Crystal record: CsPbI2Cl (Pmn21)

CsPbI2Cl was built from CsPbI3 (Pnma) by replacing 33.3% of the I by Cl in an ordered pattern.

Method
r2SCAN: meta-GGA DFT (VASP), gave the structure
HSE06: hybrid DFT (VASP), at the r2SCAN geometry
PBEsol: plane-wave DFT (GPAW), relaxed for itself

Computing times, on virtual CPUs of a shared Intel Xeon server
Method | k-points | One run
r2SCAN (VASP) | 2×5×1 | not given
r2SCAN (GPAW) | 2×5×1 | 21 min on 6 CPUs
PBEsol (GPAW) | 2×5×1 | 4.8 min on 4 CPUs
TM (VASP) | 2×5×1 | not given
r2SCAN0 (VASP) | 1×3×1 | not given
HSE06 (VASP) | 1×3×1 | not given
One run is the wall time to compute the 20-atom cell from scratch, at fixed geometry with those k-points, plus any analysis of its bands, orbitals and charges, which differs between methods.

Spin-orbit coupling is left out of the properties listed below, though the crystal holds I and Pb. The formation energy's elemental references include the I2 molecule.

Structure
The crystal is orthorhombic, Pmn21 (No. 31), with a = 4.646 Å, b = 10.206 Å, c = 17.879 Å. Its sites are I 2a (0, 0.9259, 0.2040), 2a (0, 0.6166, 0.0122), 2a (0, 0.2320, 0.8867), 2a (0, 0.7378, 0.6059); Cl 2a (0, 0.4346, 0.3055), 2a (0, 0.0695, 0.4777); Cs 2a (0, 0.8368, 0.8271), 2a (0, 0.3836, 0.6916); Pb 2a (0, 0.0547, 0.0475), 2a (0, 0.5661, 0.4418).

Properties
Property | r2SCAN | HSE06 | PBEsol
Band gap (eV) | 3.11 | 3.52 | 2.59
Formation energy (eV/atom) | −1.477 | n/a | −1.327
Volume per atom (Å³) | 42.39 | n/a | 40.08
Harmonic-mean electron mass (m_e) | 0.630 | n/a | 0.603

In r2SCAN the gap is indirect; the valence edge is mainly I p; the conduction edge is mainly Pb p. r2SCAN0 typically makes a semiconductor's gap 0.7 eV too wide. The hybrid r2SCAN0 in the program VASP disagrees on the band gap, giving 4.40 eV.

Stability
At 0 K, the machine-learned potential PET-MAD-S 1.6 finds no imaginary vibration in a supercell of 40 atoms. Its r2SCAN energy of mixing from CsPbI3 and CsPbCl3 in the Pnma structure is +13 meV/atom.